Relaxed structures: SiO2

Hydrostatic pressure was applied to SiO2. The atoms and the lattice relaxed at each pressure.

SiO2 (Pa-3), relaxed in r2SCAN+D4 (our DFT code):
{"group": "Pa-3", "cell": {"a": 4.434}, "sites": [["O", "8c", 0.1556, 0.6556, 0.8444], ["Si", "4a", 0, 0, 0]]}

SiO2 (Pa-3), relaxed in PBE0 (our DFT code):
{"group": "Pa-3", "cell": {"a": 4.43}, "sites": [["O", "8c", 0.1558, 0.6558, 0.8442], ["Si", "4a", 0, 0, 0]]}

SiO2 (Pa-3), at 1.5 GPa, relaxed in r2SCAN (our DFT code):
{"group": "Pa-3", "cell": {"a": 4.437}, "sites": [["O", "8c", 0.1556, 0.6556, 0.8444], ["Si", "4a", 0, 0, 0]]}

SiO2 (Pa-3), at 1.5 GPa, relaxed in PBEsol (our DFT code):
{"group": "Pa-3", "cell": {"a": 4.445}, "sites": [["O", "8c", 0.1558, 0.6558, 0.8442], ["Si", "4a", 0, 0, 0]]}

SiO2 (Pa-3), at 1.5 GPa, relaxed in AM05 (VASP):
{"group": "Pa-3", "cell": {"a": 4.445}, "sites": [["O", "8c", 0.156, 0.656, 0.844], ["Si", "4a", 0, 0, 0]]}

SiO2 (Pa-3), at 1.5 GPa, relaxed in vdW-DF3-opt1 (Quantum ESPRESSO):
{"group": "Pa-3", "cell": {"a": 4.461}, "sites": [["O", "8c", 0.1556, 0.6556, 0.8444], ["Si", "4a", 0, 0, 0]]}

SiO2 (Pa-3), at 1.5 GPa, relaxed in PBE0 (our DFT code):
{"group": "Pa-3", "cell": {"a": 4.424}, "sites": [["O", "8c", 0.1557, 0.6557, 0.8443], ["Si", "4a", 0, 0, 0]]}

SiO2 (Pa-3), at 1.5 GPa, relaxed in HSE06 (our DFT code):
{"group": "Pa-3", "cell": {"a": 4.423}, "sites": [["O", "8c", 0.1557, 0.6557, 0.8443], ["Si", "4a", 0, 0, 0]]}

SiO2 (Pa-3), at 3 GPa, relaxed in r2SCAN (our DFT code):
{"group": "Pa-3", "cell": {"a": 4.431}, "sites": [["O", "8c", 0.1555, 0.6555, 0.8445], ["Si", "4a", 0, 0, 0]]}

SiO2 (Pa-3), at 3 GPa, relaxed in PBEsol (our DFT code):
{"group": "Pa-3", "cell": {"a": 4.439}, "sites": [["O", "8c", 0.1557, 0.6557, 0.8443], ["Si", "4a", 0, 0, 0]]}

SiO2 (Pa-3), at 3 GPa, relaxed in AM05 (VASP):
{"group": "Pa-3", "cell": {"a": 4.439}, "sites": [["O", "8c", 0.1559, 0.6559, 0.8441], ["Si", "4a", 0, 0, 0]]}

SiO2 (Pa-3), at 3 GPa, relaxed in vdW-DF3-opt1 (Quantum ESPRESSO):
{"group": "Pa-3", "cell": {"a": 4.454}, "sites": [["O", "8c", 0.1555, 0.6555, 0.8445], ["Si", "4a", 0, 0, 0]]}

SiO2 (Pa-3), at 3 GPa, relaxed in PBE0 (our DFT code):
{"group": "Pa-3", "cell": {"a": 4.418}, "sites": [["O", "8c", 0.1556, 0.6556, 0.8444], ["Si", "4a", 0, 0, 0]]}

SiO2 (Pa-3), at 3 GPa, relaxed in HSE06 (our DFT code):
{"group": "Pa-3", "cell": {"a": 4.417}, "sites": [["O", "8c", 0.1556, 0.6556, 0.8444], ["Si", "4a", 0, 0, 0]]}

SiO2 (Pa-3), at 6 GPa, relaxed in r2SCAN (our DFT code):
{"group": "Pa-3", "cell": {"a": 4.419}, "sites": [["O", "8c", 0.1554, 0.6554, 0.8446], ["Si", "4a", 0, 0, 0]]}

SiO2 (Pa-3), at 6 GPa, relaxed in PBEsol (our DFT code):
{"group": "Pa-3", "cell": {"a": 4.426}, "sites": [["O", "8c", 0.1556, 0.6556, 0.8444], ["Si", "4a", 0, 0, 0]]}

SiO2 (Pa-3), at 6 GPa, relaxed in AM05 (VASP):
{"group": "Pa-3", "cell": {"a": 4.426}, "sites": [["O", "8c", 0.1557, 0.6557, 0.8443], ["Si", "4a", 0, 0, 0]]}

SiO2 (Pa-3), at 6 GPa, relaxed in vdW-DF3-opt1 (Quantum ESPRESSO):
{"group": "Pa-3", "cell": {"a": 4.441}, "sites": [["O", "8c", 0.1554, 0.6554, 0.8446], ["Si", "4a", 0, 0, 0]]}

SiO2 (Pa-3), at 6 GPa, relaxed in r2SCAN+D4 (our DFT code):
{"group": "Pa-3", "cell": {"a": 4.41}, "sites": [["O", "8c", 0.1553, 0.6553, 0.8447], ["Si", "4a", 0, 0, 0]]}

SiO2 (Pa-3), at 6 GPa, relaxed in PBE0 (our DFT code):
{"group": "Pa-3", "cell": {"a": 4.406}, "sites": [["O", "8c", 0.1555, 0.6555, 0.8445], ["Si", "4a", 0, 0, 0]]}

SiO2 (Pa-3), at 6 GPa, relaxed in HSE06 (our DFT code):
{"group": "Pa-3", "cell": {"a": 4.406}, "sites": [["O", "8c", 0.1555, 0.6555, 0.8445], ["Si", "4a", 0, 0, 0]]}
